TaNbW2Se3S5 (Pm)

This crystal was derived from TaNbW2Se8 (Pmm2; itself made from WSe2 by substitution) by replacing 62.5% of the Se by S in an ordered pattern.

How was it computed?
r2SCAN+D3(BJ): meta-GGA DFT (VASP), gave the structure
PBE+D3(BJ): plane-wave DFT (GPAW), relaxed for itself

Computing times, on virtual CPUs of a shared server
Method | k-points | One run
r2SCAN+D3(BJ) (VASP) | 9×3×6 | not given
r2SCAN+D3(BJ) (GPAW) | 9×3×6 | 6.1 min on 8 CPUs
PBE+D3(BJ) (GPAW) | 9×3×6 | 2 min on 8 CPUs
r2SCAN+rVV10 (VASP) | 9×3×6 | not given
One run is the wall time to compute the 12-atom cell from scratch, at fixed geometry with those k-points, plus any analysis of its bands, orbitals and charges, which differs between methods.

The density of states is a broadened average over interpolated bands, and can be 20% or more from the value at the Fermi level itself. The formation energy's elemental references include the S8 molecule. The k-mesh alone can make changes of about 3% in the density of states, so its trend here is hardly resolved.

Where are the atoms?
Monoclinic, Pm (No. 6), with a = 5.711 Å, b = 3.295 Å, c = 12.555 Å, β = 90.3°
S 1a (0.675, 0, 0.3691), 1a (0.676, 0, 0.6220), 1b (0.827, 1/2, 0.1203), 1b (0.172, 1/2, 0.3758), 1a (0.324, 0, 0.8831)
Se 1b (0.823, 1/2, 0.8671), 1b (0.176, 1/2, 0.6316), 1a (0.326, 0, 0.1362)
Nb 1b (0.831, 1/2, 0.4961)
Ta 1a (0.354, 0, 0.4953)
W 1a (0.658, 0, 0.0017), 1b (0.158, 1/2, 0.0016)

What is known of its stability?
Its r2SCAN+D3(BJ) energy of mixing from TaNbW2Se8 and TaNbW2S8 in the Pmm2 structure is −3 meV/atom.

What does the calculation predict?
Property | Method and value
Formation energy (eV/atom) | r2SCAN+D3(BJ) gives −0.984, PBE+D3(BJ) gives −0.925
Volume per atom (Å³) | r2SCAN+D3(BJ) gives 19.69, PBE+D3(BJ) gives 18.97
Density of states within 0.4 eV of E_F (states/eV per atom) | r2SCAN+D3(BJ) gives 0.33, PBE+D3(BJ) gives 0.37

It has no band gap in r2SCAN+D3(BJ), and the states at the Fermi level are mainly Nb d and Ta d. The tight-binding model GFN1-xTB has no result, as it relaxes the crystal to another structure.